UCuO4 (Imma)

This crystal was derived from UCoO4 (Imma) by replacing Co by Cu.

The geometry is from PBEsol (our DFT code, 420 eV cutoff) under symmetry constraints. Values from the machine-learned potential PET-OMat-S follow a separate relaxation.

Computing times, on virtual CPUs of a shared AMD EPYC server
Method | k-points | One run
PBEsol (our DFT code) | 7×7×7 | 98 s on 2 CPUs
r2SCAN (our DFT code) | 7×7×7 | 88 s on 2 CPUs
HSE06 (our DFT code) | 7×7×7 | 3.2 min on 16 CPUs
HISS (our DFT code) | 4×4×4 | 41 s on 16 CPUs
PET-OMat-S | n/a | under 1 s on 1 CPU
One run is the wall time to compute the 12-atom cell from scratch, at fixed geometry with those k-points, plus any analysis of its bands, orbitals and charges, which differs between methods.

A machine-learned potential finds that this structure, once disturbed, distorts and gains at least 28 meV per atom. PBEsol often misses the gap of magnetic compounds like this one. In compounds of U, Np and Pu the orbital moment opposes the spin and is usually the larger, so a spin moment doesn't compare with a measured moment. A false metallic state tends to favour parallel spins. Real UO2, for one, is an antiferromagnet, and NpO2 and PuO2 have no ordered moment. Spin-orbit coupling is strong in a 5f shell, and a method leaves it out unless its name or settings say otherwise. PBEsol: Without a Hubbard U, the 5f levels lie too near the Fermi level, and PBEsol's volumes for magnetic 5f compounds are typically 4 to 5% below the measured ones. Bulk UCuO4 was computed with parallel spins. At its relaxed geometry under PBEsol, the lower of two antiparallel starts ends about 25 meV per magnetic atom lower, so the moment, gap and stability given are not the ground state's.

The crystal is orthorhombic (Imma). Its primitive cell in extended XYZ format, in Å:
12
Lattice="-3.2588 3.5102 3.1184 3.2588 -3.5102 3.1184 3.2588 3.5102 -3.1184" pbc="T T T"
O 0 0.181 1.253
O 0 3.33 1.253
O 3.259 3.33 1.865
O 3.259 0.181 1.865
O 1.94 1.755 -0.207
O 4.577 1.755 -0.207
O -1.318 1.755 3.325
O 1.318 1.755 3.325
Cu 3.259 0 0
Cu 0 0 3.118
U 3.259 -1.755 2.881
U 0 5.265 0.238

Property | PBEsol | PET-OMat-S
Formation energy (eV/atom) | −2.159 | n/a
Spin moment per atom (μB) | 0.16 | n/a
Volume per atom (Å³) | 11.89 | 12.52

In VASP, PBEsol converged to another spin state. SOGGA in the program VASP disagrees on the spin moment per atom, giving 0.00 μB.

At 0 K, PBEsol finds it unstable in this magnetic order.